Relaxed structures: Sb4S3Te3

One point defect at a time was put into a sheet of Sb4S3Te3: Sb vacancy (next to 5 S and 1 Te); S-on-Sb antisite (next to 2 S and 4 Te); Sb vacancy (next to 1 S and 5 Te). The perfect cell has 20 atoms. Its lattice was held, and the atoms relaxed.

A sheet of Sb4S3Te3, relaxed in PBEsol:
20
Lattice="6.97 4.0432 0 -6.97 4.0432 0 0 0 20.1738" pbc="T T F"
Te 1.149 2.022 6.474
Te 1.149 6.065 6.474
Te -2.186 4.043 6.839
Te 4.784 4.043 6.839
Sb -4.683 4.043 8.245
Sb 2.287 4.043 8.245
Sb -1.027 2.022 8.688
Sb -1.027 6.065 8.688
Te 3.462 2.022 10.312
Te 3.462 6.065 10.312
S -0.086 4.043 10.497
S 6.884 4.043 10.497
Sb 1.055 2.022 12.291
Sb -2.263 4.043 12.268
Sb 4.707 4.043 12.268
Sb 1.055 6.065 12.291
S -4.727 4.043 13.535
S 2.243 4.043 13.535
S -1.149 2.022 13.665
S -1.149 6.065 13.665

A neutral Sb vacancy (next to 5 S and 1 Te) in a sheet of Sb4S3Te3, 20-atom cell, relaxed in PBEsol:
19
Lattice="6.97 4.0432 0 -6.97 4.0432 0 0 0 20.1738" pbc="T T F"
Te 1.163 2.022 6.531
Te -2.316 4.048 6.646
Te 4.654 4.039 6.646
Te 1.05 6.065 6.598
Sb -1.077 2.022 8.372
Sb -4.747 4.049 8.401
Sb 2.223 4.038 8.401
Sb -1.16 6.065 8.532
S 0.038 4.121 9.916
S 0.038 8.009 9.916
Te -3.482 2.022 10.274
Te 3.324 2.022 10.317
Sb 1.399 6.065 12.479
Sb -2.267 3.938 12.64
Sb 4.703 4.149 12.64
S -4.524 3.934 13.642
S 2.446 4.153 13.642
S -1.241 2.022 13.861
S -1.273 6.065 13.85

A neutral S-on-Sb antisite (next to 2 S and 4 Te) in a sheet of Sb4S3Te3, 20-atom cell, relaxed in PBEsol:
20
Lattice="6.97 4.0432 0 -6.97 4.0432 0 0 0 20.1738" pbc="T T F"
Te 2.203 6.065 6.12
Te 1.042 2.022 6.544
Te 4.683 3.974 6.909
Te -2.287 4.112 6.909
S -1.241 6.065 8.049
Sb -4.78 4.022 8.271
Sb 2.19 4.064 8.271
Sb -1.022 2.022 8.939
Te 3.405 2.022 10.295
Te 3.38 6.065 10.338
S -0.079 0.171 10.6
S -0.079 3.873 10.6
Sb 1.056 2.022 12.165
Sb -2.322 3.997 12.331
Sb 4.648 4.089 12.331
Sb 1.093 6.065 12.402
S -4.729 3.942 13.6
S 2.241 4.144 13.6
S -1.227 2.022 13.688
S -1.205 6.065 13.664

A neutral Sb vacancy (next to 1 S and 5 Te) in a sheet of Sb4S3Te3, 20-atom cell, relaxed in PBEsol:
19
Lattice="6.97 4.0432 0 -6.97 4.0432 0 0 0 20.1738" pbc="T T F"
Te -1.241 4.043 6.57
Te 1.365 1.381 6.839
Te 1.365 6.706 6.839
Te 4.676 4.043 6.873
Sb -0.944 1.986 8.568
Sb 2.286 4.043 8.601
Sb -0.944 6.1 8.568
Te -3.658 2.18 10.159
Te -3.658 5.907 10.159
S -0.005 4.043 10.471
S 6.73 4.043 10.579
Sb 4.608 4.043 12.031
Sb 0.984 2.109 12.226
Sb 0.984 5.978 12.226
Sb -2.443 4.043 12.437
S 2.028 4.043 13.55
S -1.371 2.008 13.584
S -4.702 4.043 13.567
S -1.371 6.079 13.584
